Relaxed structures: Na2UO4

Films of Na2UO4 with (100) faces were cut to different thicknesses. Each has the bulk's composition, and bare surfaces. Indices refer to the conventional cell of the ordered crystal (Pbam). The in-plane lattice was held at the bulk's, and all atoms relaxed.

Na2UO4 (Pbam), relaxed in PBEsol+U+D3(BJ):
{"group": "Pbam", "cell": {"a": 5.635, "b": 9.48, "c": 3.491}, "sites": [["Na", "4h", 0.0618, 0.6816, 0.5], ["O", "4g", 0.1418, 0.1828, 0], ["O", "4h", 0.2159, 0.9467, 0.5], ["U", "2a", 0, 0, 0]]}

Na2UO4 (Pbam), relaxed in r2SCAN+D3(BJ):
{"group": "Pbam", "cell": {"a": 5.649, "b": 9.568, "c": 3.506}, "sites": [["Na", "4h", 0.0603, 0.6832, 0.5], ["O", "4g", 0.1442, 0.1812, 0], ["O", "4h", 0.2135, 0.9471, 0.5], ["U", "2a", 0, 0, 0]]}

The (100) surface of Na2UO4 (Pbam), 5.7 Å film, relaxed in PBEsol+U+D3(BJ):
14
Lattice="9.4809 0 0 0 3.4911 0 0 0 18.2207" pbc="T T F"
O 5.316 1.746 6.623
O 2.936 0 7.105
Na 7.562 1.746 7.421
U 4.712 0 7.739
Na 1.81 1.746 8.105
O 6.524 0 8.42
O 4.323 1.746 9.091
O 9.064 1.746 9.13
O 1.784 0 9.8
Na 6.55 1.746 10.116
U 9.452 0 10.481
Na 2.822 1.746 10.799
O 7.677 0 11.115
O 0.576 1.746 11.598

The (100) surface of Na2UO4 (Pbam), 5.7 Å film, relaxed in r2SCAN+D3(BJ):
14
Lattice="9.5684 0 0 0 3.5058 0 0 0 18.2207" pbc="T T F"
O 5.356 1.753 6.638
O 2.972 0 7.119
Na 7.62 1.753 7.433
U 4.754 0 7.742
Na 1.842 1.753 8.11
O 6.578 0 8.414
O 4.368 1.753 9.083
O 9.152 1.753 9.138
O 1.794 0 9.806
Na 6.626 1.753 10.111
U 9.538 0 10.479
Na 2.835 1.753 10.788
O 7.756 0 11.101
O 0.572 1.753 11.583

The (100) surface of Na2UO4 (Pbam), 8.5 Å film, relaxed in PBEsol+U+D3(BJ):
21
Lattice="9.4809 0 0 0 3.4911 0 0 0 21.0639" pbc="T T F"
O 5.38 1.746 6.547
O 2.933 0 7.019
Na 7.58 1.746 7.499
U 4.72 0 7.635
Na 1.912 1.746 8.167
O 6.503 0 8.44
O 4.245 1.746 8.913
O 9.119 1.746 9.221
O 1.776 0 9.89
Na 6.332 1.746 10.149
U 0 0 10.532
Na 3.149 1.746 10.915
O 7.705 0 11.174
O 0.361 1.746 11.843
O 5.236 1.746 12.151
O 2.978 0 12.624
Na 7.569 1.746 12.897
U 4.761 0 13.429
Na 1.9 1.746 13.565
O 6.548 0 14.045
O 4.101 1.746 14.517

The (100) surface of Na2UO4 (Pbam), 8.5 Å film, relaxed in r2SCAN+D3(BJ):
21
Lattice="9.5684 0 0 0 3.5058 0 0 0 21.0639" pbc="T T F"
O 5.443 1.753 6.558
O 2.98 0 7.039
Na 7.647 1.753 7.512
U 4.776 0 7.632
Na 1.954 1.753 8.173
O 6.566 0 8.443
O 4.303 1.753 8.901
O 9.209 1.753 9.236
O 1.78 0 9.876
Na 6.402 1.753 10.156
U 0 0 10.532
Na 3.166 1.753 10.908
O 7.788 0 11.188
O 0.36 1.753 11.828
O 5.266 1.753 12.163
O 3.003 0 12.621
Na 7.615 1.753 12.891
U 4.792 0 13.432
Na 1.922 1.753 13.552
O 6.589 0 14.025
O 4.125 1.753 14.506

The (100) surface of Na2UO4 (Pbam), 11.4 Å film, relaxed in PBEsol+U+D3(BJ):
28
Lattice="9.4809 0 0 0 3.4911 0 0 0 23.9072" pbc="T T F"
O 5.378 1.746 6.603
O 2.945 0 7.03
Na 7.548 1.746 7.504
U 4.713 0 7.693
Na 1.901 1.746 8.133
O 6.493 0 8.502
O 4.231 1.746 8.97
O 9.103 1.746 9.159
O 1.776 0 9.818
Na 6.329 1.746 10.206
U 9.478 0 10.465
Na 3.04 1.746 10.951
O 7.726 0 11.208
O 0.446 1.746 11.703
O 5.186 1.746 12.204
O 2.986 0 12.699
Na 7.78 1.746 12.956
U 4.738 0 13.442
Na 1.589 1.746 13.702
O 6.516 0 14.089
O 4.362 1.746 14.748
O 8.971 1.746 14.937
O 1.752 0 15.405
Na 6.642 1.746 15.774
U 9.454 0 16.215
Na 2.807 1.746 16.403
O 7.685 0 16.877
O 0.637 1.746 17.304

The (100) surface of Na2UO4 (Pbam), 11.4 Å film, relaxed in r2SCAN+D3(BJ):
28
Lattice="9.5684 0 0 0 3.5058 0 0 0 23.9072" pbc="T T F"
O 5.432 1.753 6.611
O 2.986 0 7.045
Na 7.608 1.753 7.513
U 4.763 0 7.687
Na 1.939 1.753 8.137
O 6.549 0 8.501
O 4.282 1.753 8.955
O 9.184 1.753 9.169
O 1.774 0 9.811
Na 6.398 1.753 10.21
U 9.557 0 10.462
Na 3.051 1.753 10.943
O 7.806 0 11.227
O 0.435 1.753 11.689
O 5.219 1.753 12.218
O 3.022 0 12.68
Na 7.836 1.753 12.965
U 4.773 0 13.446
Na 1.613 1.753 13.697
O 6.558 0 14.096
O 4.4 1.753 14.739
O 9.066 1.753 14.952
O 1.765 0 15.406
Na 6.723 1.753 15.77
U 9.547 0 16.22
Na 2.824 1.753 16.394
O 7.77 0 16.862
O 0.648 1.753 17.296

The (100) surface of Na2UO4 (Pbam), 14.2 Å film, relaxed in PBEsol+U+D3(BJ):
35
Lattice="9.4809 0 0 0 3.4911 0 0 0 26.7504" pbc="T T F"
O 5.394 1.746 6.603
O 2.955 0 7.034
Na 7.567 1.746 7.515
U 4.727 0 7.691
Na 1.908 1.746 8.143
O 6.508 0 8.504
O 4.244 1.746 8.963
O 9.09 1.746 9.211
O 1.773 0 9.821
Na 6.376 1.746 10.192
U 0.009 0 10.51
Na 3.047 1.746 10.927
O 7.743 0 11.262
O 0.464 1.746 11.751
O 5.223 1.746 12.153
O 2.987 0 12.621
Na 7.784 1.746 13.007
U 4.74 0 13.375
Na 1.697 1.746 13.743
O 6.493 0 14.129
O 4.258 1.746 14.598
O 9.017 1.746 14.999
O 1.738 0 15.488
Na 6.434 1.746 15.823
U 9.472 0 16.24
Na 3.105 1.746 16.558
O 7.708 0 16.93
O 0.391 1.746 17.539
O 5.237 1.746 17.787
O 2.973 0 18.246
Na 7.573 1.746 18.607
U 4.754 0 19.059
Na 1.914 1.746 19.235
O 6.525 0 19.717
O 4.087 1.746 20.148

The (100) surface of Na2UO4 (Pbam), 14.2 Å film, relaxed in r2SCAN+D3(BJ):
35
Lattice="9.5684 0 0 0 3.5058 0 0 0 26.7504" pbc="T T F"
O 5.455 1.753 6.608
O 3.002 0 7.044
Na 7.63 1.753 7.522
U 4.782 0 7.683
Na 1.951 1.753 8.141
O 6.568 0 8.502
O 4.297 1.753 8.944
O 9.173 1.753 9.22
O 1.774 0 9.807
Na 6.45 1.753 10.195
U 0.006 0 10.505
Na 3.063 1.753 10.915
O 7.828 0 11.28
O 0.461 1.753 11.733
O 5.264 1.753 12.162
O 3.029 0 12.609
Na 7.842 1.753 13.014
U 4.784 0 13.375
Na 1.726 1.753 13.736
O 6.539 0 14.141
O 4.304 1.753 14.589
O 9.108 1.753 15.017
O 1.74 0 15.471
Na 6.505 1.753 15.835
U 9.562 0 16.245
Na 3.118 1.753 16.555
O 7.794 0 16.943
O 0.395 1.753 17.53
O 5.271 1.753 17.806
O 3 0 18.248
Na 7.617 1.753 18.609
U 4.787 0 19.068
Na 1.938 1.753 19.229
O 6.566 0 19.706
O 4.113 1.753 20.142
